Orthorhombic ZrV2Nb2N5 from first principles

This crystal was derived from ZrTi2Nb2N5 (Imm2; itself made from TiN by substitution) by replacing Ti by Ru, then replacing Ru by V.

How was it computed?
Quantum ESPRESSO relaxed the cell in PBE, with GBRV 1.5 ultrasoft PBE pseudopotentials, cutoffs of 45 Ry for the orbitals and 360 Ry for the density, and Gaussian smearing of 0.1 eV. A copy was also relaxed with the machine-learned potential MACE-MPA-0 and PBEsol (our DFT code).

Computing times, on virtual CPUs of a shared Intel Xeon (Granite Rapids) server
Method | k-points | One run
PBE (Quantum ESPRESSO) | 9×9×9 | not given
PBEsol (our DFT code) | 9×9×9 | 96 s on 1 CPU
r2SCAN+SOC (our DFT code) | 9×9×9 | 16 min on 2 CPUs
MACE-MPA-0 | n/a | under 1 s on 1 CPU
One run is the wall time to compute the 10-atom cell from scratch, at fixed geometry with those k-points, plus any analysis of its bands, orbitals and charges, which differs between methods.

A machine-learned potential finds that this structure, once disturbed, distorts and gains at least 23 meV per atom. The density of states is a broadened average over interpolated bands, and can be 20% or more from the value at the Fermi level itself.

Where are the atoms?
The crystal is orthorhombic (Imm2). Its primitive cell in fractional coordinates:
a, b, c = 3.061, 4.334, 8.238 Å; α, β, γ = 105.25°, 100.71°, 90°
N 0.2063 0.7063 0.4127
N 0.798 0.298 0.596
N 0.3894 0.8894 0.7787
N 0.9996 0.4996 0.9993
N 0.6038 0.1038 0.2075
V 0.2142 0.2142 0.4283
V 0.7901 0.7901 0.5801
Zr 0.6057 0.6057 0.2114
Nb 0.9942 0.9942 0.9883
Nb 0.3988 0.3988 0.7976

What does the calculation predict?
Property | PBE | MACE-MPA-0 | PBEsol
Formation energy (eV/atom) | −1.109 | −1.096 | −1.272
Volume per atom (Å³) | 10.35 | 10.44 | 10.04
Density of states at E_F (states/eV per atom) | 0.57 | n/a | 0.56

It has no band gap in PBE, and the states at the Fermi level are mainly V d and Nb d.

What is known of its stability?
At 0 K, MACE-MPA-0 finds it unstable, with imaginary vibration at the zone centre (down to 147i cm⁻¹).